Computed properties of InGa5PBi5 (Pmm2)

This crystal was derived from InGa5PSb5 (Pmm2; itself made from GaSb by substitution) by replacing Sb by Bi.

The geometry is from r2SCAN (our DFT code, 500 eV cutoff) under symmetry constraints. Values from PBEsol (our DFT code) follow a separate relaxation.

Computing times, on virtual CPUs of a shared AMD EPYC server
Method | k-points | One run
r2SCAN (our DFT code) | 8×8×2 | 2.2 min on 2 CPUs
PBEsol (our DFT code) | 8×8×2 | 2.9 min on 1 CPU
r2SCAN+D4 (VASP) | 8×8×2 | not given
TASK (VASP) | 8×8×2 | not given
HSE06 (our DFT code) | 8×8×2 | 3.3 min on 8 CPUs
One run is the wall time to compute the 12-atom cell from scratch, at fixed geometry with those k-points, plus any analysis of its bands, orbitals and charges, which differs between methods.

The formation energy's elemental references include orthorhombic P. For the thermal conductivity, force constants were fitted to randomly displaced supercells, with k-meshes of their own, for the phonons' Boltzmann equation with three-phonon, four-phonon and isotope scattering. The crystal is perfect, ordered and at its 0 K volume, and conduction and scattering by electrons are left out. With r2SCAN or PBEsol, half of about 90 measured crystals came within a fifth and nine in ten within a factor of 2, not counting the softest and most anharmonic, for which no value is given. Where a gap was too narrow for Born charges, long-range dipole forces are left out, which in tests changed a value by up to about 10%. A random alloy can conduct several times less than an ordered one, and tens of times less if its masses differ widely. A learned potential lacks long-range dipole forces, and is typically 10 to 25% from DFT.

Method | Formation energy (eV/atom) | Volume per atom (Å³) | Mean lattice thermal conductivity at 300 K (W/(m K)) | Bulk modulus (GPa)
r2SCAN | −0.040 | 30.82 | 3.8 | n/a
PBEsol | 0.044 | 30.47 | 2.0 | 45

It has no band gap in r2SCAN. It has none in HSE06 either.

At 0 K, r2SCAN finds no imaginary vibration at the zone centre.

The crystal is orthorhombic (Pmm2). Its primitive cell in POSCAR format:
InGa5PBi5
1.0
4.4172 0 0
0 4.4242 0
0 0 18.9231
P Ga In Bi
1 5 1 5
Direct
0 0.5 0.9109
0 0 0.975
0 0 0.337
0.5 0.5 0.5076
0 0 0.678
0.5 0.5 0.8469
0.5 0.5 0.1551
0.5 0 0.0593
0 0.5 0.2526
0.5 0 0.4226
0 0.5 0.5928
0.5 0 0.7623